Tetragonal Mg2SnTe4 from first principles

Mg2SnTe4 was built from Mg2SiTe4 (I-42m) by replacing Si by Sn.

The geometry is from HSE06 (VASP, 500 eV cutoff) under symmetry constraints. Single-point runs followed with G0W0@PBE (VASP). Values from r2SCAN (VASP) follow a separate relaxation.

Computing times, on virtual CPUs of a shared Intel Xeon server
Method | k-points | One run
HSE06 (VASP) | 2×2×2 | 3.1 min on 1 CPU
r2SCAN (VASP) | 5×5×5 | 2.1 min on 2 CPUs
revTPSS (VASP) | 5×5×5 | 3.4 min on 2 CPUs
RS-DDH (VASP) | 3×3×3 | 2.4 min on 4 CPUs
G0W0@PBE (VASP) | 3×3×3 | 19 min on 16 CPUs
evGW0@PBEsol (VASP) | 3×3×3 | 21 min on 16 CPUs
One run is the wall time to compute the 7-atom cell from scratch, at fixed geometry with those k-points, plus any analysis of its bands, orbitals and charges, which differs between methods. One run of RS-DDH (VASP) leaves out the run for its permittivity. Semilocal runs correct the energies, forces and stresses of HSE06 (VASP) for a coarse k-mesh, and a single run's time leaves them out.

The G0W0@PBE k-mesh misses a band edge, which was reached by a step of 0.19 eV along the r2SCAN bands. Spin-orbit coupling is left out of the properties listed below, though the crystal holds Te. The HSE06 k-mesh is coarse, which can put its gap about 0.1 eV off.

Band gap (eV): HSE06 gives 1.81, G0W0@PBE gives 2.00, r2SCAN gives 1.27
Formation energy (eV/atom): HSE06 gives −0.644, r2SCAN gives −0.651
Volume per atom (Å³): HSE06 gives 36.55, r2SCAN gives 36.55
Bulk modulus (GPa): HSE06 gives 20, r2SCAN gives 22

In HSE06 the gap is indirect; the valence edge is mainly Te p; the conduction edge is mainly Te p and Sn s. The self-consistent evGW0@PBEsol in the program VASP gives a band gap of 2.11 eV. Local-orbital WC in the program SIESTA disagrees on the band gap, giving 0.56 eV. rVV10 in the program VASP disagrees on the band gap, giving 0.56 eV.

At 0 K, PBEsol in the program GPAW finds no imaginary vibration at the zone centre.

The crystal is tetragonal (I-42m). Its primitive cell in JSON:
{"lattice_angstrom": [[-3.2545, 3.2545, 6.0385], [3.2545, -3.2545, 6.0385], [3.2545, 3.2545, -6.0385]], "species": ["Mg", "Mg", "Sn", "Te", "Te", "Te", "Te"], "fractional": [[0.25, 0.75, 0.5], [0.75, 0.25, 0.5], [0.0, 0.0, 0.0], [0.8608, 0.3748, 0.0], [0.6252, 0.6252, 0.486], [0.3748, 0.8608, 0.0], [0.1392, 0.1392, 0.514]]}